Relaxed structures: HfZr3Ti2N6

A uniaxial stress strained HfZr3Ti2N6 along [11-20]. Positive strain is tensile. The atoms and the rest of the lattice relaxed, so that the only stress is the imposed one.

HfZr3Ti2N6 (P-3m1), +1% uniaxial strain along [11-20], relaxed in PBEsol (VASP):
{"group": "C2/m", "cell": {"a": 5.426, "b": 3.17, "c": 15.293, "beta": 90.14}, "sites": [["Hf", "2c", 0, 0, 0.5], ["N", "4i", 0.0008, 0, 0.2395], ["N", "4i", 0.1663, 0.5, 0.0868], ["N", "4i", 0.1665, 0.5, 0.5836], ["Ti", "4i", 0.1664, 0.5, 0.8359], ["Zr", "2a", 0, 0, 0], ["Zr", "4i", 0.1671, 0.5, 0.3263]]}

HfZr3Ti2N6 (P-3m1), +2% uniaxial strain along [11-20], relaxed in PBEsol (VASP):
{"group": "C2/m", "cell": {"a": 5.417, "b": 3.201, "c": 15.243, "beta": 90.27}, "sites": [["Hf", "2c", 0, 0, 0.5], ["N", "4i", 0.0017, 0, 0.2396], ["N", "4i", 0.166, 0.5, 0.0867], ["N", "4i", 0.1664, 0.5, 0.5836], ["Ti", "4i", 0.1661, 0.5, 0.8359], ["Zr", "2a", 0, 0, 0], ["Zr", "4i", 0.1675, 0.5, 0.3262]]}

HfZr3Ti2N6 (P-3m1), +3% uniaxial strain along [11-20], relaxed in PBEsol (VASP):
{"group": "C2/m", "cell": {"a": 5.408, "b": 3.233, "c": 15.192, "beta": 90.4}, "sites": [["Hf", "2c", 0, 0, 0.5], ["N", "4i", 0.0025, 0, 0.2398], ["N", "4i", 0.1657, 0.5, 0.0865], ["N", "4i", 0.1662, 0.5, 0.5836], ["Ti", "4i", 0.1657, 0.5, 0.8358], ["Zr", "2a", 0, 0, 0], ["Zr", "4i", 0.1679, 0.5, 0.3261]]}

HfZr3Ti2N6 (P-3m1), +3% uniaxial strain along [11-20], other dimensions held, relaxed in PBEsol (VASP):
{"group": "C2/m", "cell": {"a": 5.436, "b": 3.233, "c": 15.346, "beta": 90.0}, "sites": [["Hf", "2c", 0, 0, 0.5], ["N", "4i", 0.0026, 0, 0.76], ["N", "4i", 0.1657, 0.5, 0.9136], ["N", "4i", 0.1661, 0.5, 0.4166], ["Ti", "4i", 0.1657, 0.5, 0.1643], ["Zr", "2a", 0, 0, 0], ["Zr", "4i", 0.168, 0.5, 0.6738]]}
